Relaxed structures: Hf2CoCuSn2

In Hf2CoCuSn2, every Hf atom was replaced by Ti, Zr, Nb or Ta. Each began in the structure of Hf2CoCuSn2, and the atoms and the lattice relaxed within its symmetry.

Hf2CoCuSn2 (P3m1), relaxed in PBEsol (VASP):
{"group": "P3m1", "cell": {"a": 4.296, "c": 6.676}, "sites": [["Co", "1b", "1/3", "2/3", 0.8353], ["Cu", "1c", "2/3", "1/3", 0.329], ["Hf", "1a", 0, 0, 0.4965], ["Hf", "1a", 0, 0, 0.9766], ["Sn", "1b", "1/3", "2/3", 0.2243], ["Sn", "1c", "2/3", "1/3", 0.7343]]}

Hf2CoCuSn2 (P3m1), relaxed in LAK (VASP):
{"group": "P3m1", "cell": {"a": 4.379, "c": 6.839}, "sites": [["Co", "1b", "1/3", "2/3", 0.8366], ["Cu", "1c", "2/3", "1/3", 0.3339], ["Hf", "1a", 0, 0, 0.4949], ["Hf", "1a", 0, 0, 0.9739], ["Sn", "1b", "1/3", "2/3", 0.2229], ["Sn", "1c", "2/3", "1/3", 0.7339]]}

Hf2CoCuSn2 (P3m1), relaxed in PBE (CP2K):
{"group": "P3m1", "cell": {"a": 4.362, "c": 6.865}, "sites": [["Co", "1b", "1/3", "2/3", 0.8381], ["Cu", "1c", "2/3", "1/3", 0.3337], ["Hf", "1a", 0, 0, 0.4947], ["Hf", "1a", 0, 0, 0.973], ["Sn", "1b", "1/3", "2/3", 0.2232], ["Sn", "1c", "2/3", "1/3", 0.7333]]}

Ti2CoCuSn2 (P3m1), relaxed in PBE (CP2K):
{"group": "P3m1", "cell": {"a": 4.278, "c": 6.616}, "sites": [["Co", "1b", "1/3", "2/3", 0.8374], ["Cu", "1c", "2/3", "1/3", 0.3343], ["Sn", "1b", "1/3", "2/3", 0.2256], ["Sn", "1c", "2/3", "1/3", 0.7348], ["Ti", "1a", 0, 0, 0.496], ["Ti", "1a", 0, 0, 0.968]]}

Zr2CoCuSn2 (P3m1), relaxed in PBEsol (VASP):
{"group": "P3m1", "cell": {"a": 4.317, "c": 6.746}, "sites": [["Co", "1b", "1/3", "2/3", 0.8355], ["Cu", "1c", "2/3", "1/3", 0.3249], ["Sn", "1b", "1/3", "2/3", 0.2252], ["Sn", "1c", "2/3", "1/3", 0.7347], ["Zr", "1a", 0, 0, 0.4971], ["Zr", "1a", 0, 0, 0.9785]]}

Zr2CoCuSn2 (P3m1), relaxed in PBE (CP2K):
{"group": "P3m1", "cell": {"a": 4.387, "c": 6.902}, "sites": [["Co", "1b", "1/3", "2/3", 0.8372], ["Cu", "1c", "2/3", "1/3", 0.33], ["Sn", "1b", "1/3", "2/3", 0.2243], ["Sn", "1c", "2/3", "1/3", 0.7341], ["Zr", "1a", 0, 0, 0.4955], ["Zr", "1a", 0, 0, 0.9748]]}

Nb2CoCuSn2 (P3m1), relaxed in PBE (CP2K):
{"group": "P3m1", "cell": {"a": 4.41, "c": 6.221}, "sites": [["Co", "1b", "1/3", "2/3", 0.8297], ["Cu", "1c", "2/3", "1/3", 0.3066], ["Nb", "1a", 0, 0, 0.495], ["Nb", "1a", 0, 0, 0.9816], ["Sn", "1b", "1/3", "2/3", 0.2414], ["Sn", "1c", "2/3", "1/3", 0.7418]]}

Ta2CoCuSn2 (P3m1), relaxed in LAK (VASP):
{"group": "P3m1", "cell": {"a": 4.422, "c": 6.181}, "sites": [["Co", "1b", "1/3", "2/3", 0.8313], ["Cu", "1c", "2/3", "1/3", 0.3117], ["Sn", "1b", "1/3", "2/3", 0.2392], ["Sn", "1c", "2/3", "1/3", 0.7424], ["Ta", "1a", 0, 0, 0.4886], ["Ta", "1a", 0, 0, 0.9827]]}

Ta2CoCuSn2 (P3m1), relaxed in PBE (CP2K):
{"group": "P3m1", "cell": {"a": 4.427, "c": 6.106}, "sites": [["Co", "1b", "1/3", "2/3", 0.8251], ["Cu", "1c", "2/3", "1/3", 0.3059], ["Sn", "1b", "1/3", "2/3", 0.2431], ["Sn", "1c", "2/3", "1/3", 0.745], ["Ta", "1a", 0, 0, 0.4942], ["Ta", "1a", 0, 0, 0.9828]]}

Ta2CoCuSn2 (P3m1), held on the lattice of Hf2CoCuSn2, relaxed in PBEsol (VASP):
{"group": "P3m1", "cell": {"a": 4.296, "c": 6.676}, "sites": [["Co", "1b", "1/3", "2/3", 0.8513], ["Cu", "1c", "2/3", "1/3", 0.3366], ["Sn", "1b", "1/3", "2/3", 0.2284], ["Sn", "1c", "2/3", "1/3", 0.7329], ["Ta", "1a", 0, 0, 0.477], ["Ta", "1a", 0, 0, 0.9699]]}

Ta2CoCuSn2 (P3m1), held on the lattice of Hf2CoCuSn2, relaxed in PBE (CP2K):
{"group": "P3m1", "cell": {"a": 4.362, "c": 6.864}, "sites": [["Co", "1b", "1/3", "2/3", 0.8569], ["Cu", "1c", "2/3", "1/3", 0.3436], ["Sn", "1b", "1/3", "2/3", 0.2275], ["Sn", "1c", "2/3", "1/3", 0.7329], ["Ta", "1a", 0, 0, 0.4714], ["Ta", "1a", 0, 0, 0.9637]]}
